Relaxed structures: ZnIn2S4

In ZnIn2S4, a fraction x of the S atoms was replaced by Se. Every composition used one cell of 14 atoms with 8 of these sites, and the atoms and the lattice relaxed.

ZnIn2S4 (Cm), relaxed in rev-vdW-DF2 (VASP):
{"group": "Cm", "cell": {"a": 6.751, "b": 3.898, "c": 12.507, "beta": 100.34}, "sites": [["In", "2a", 0.2342, 0, 0.702], ["In", "2a", 0.4594, 0, 0.3772], ["S", "2a", 0.0261, 0.5, 0.5773], ["S", "2a", 0.0967, 0, 0.2889], ["S", "2a", 0.3523, 0, 0.0589], ["S", "2a", 0.4351, 0.5, 0.8051], ["Zn", "2a", 0.0042, 0, 0.0147]]}

ZnIn2Se4 (Cm), relaxed in rev-vdW-DF2 (VASP):
{"group": "Cm", "cell": {"a": 7.054, "b": 4.073, "c": 13.237, "beta": 100.26}, "sites": [["In", "2a", 0.0405, 0.5, 0.6208], ["In", "2a", 0.2666, 0.5, 0.2991], ["Se", "2a", 0.0646, 0, 0.1934], ["Se", "2a", 0.1455, 0.5, 0.938], ["Se", "2a", 0.4047, 0.5, 0.7132], ["Se", "2a", 0.4741, 0, 0.4212], ["Zn", "2a", 0.4961, 0.5, 0.9903]]}
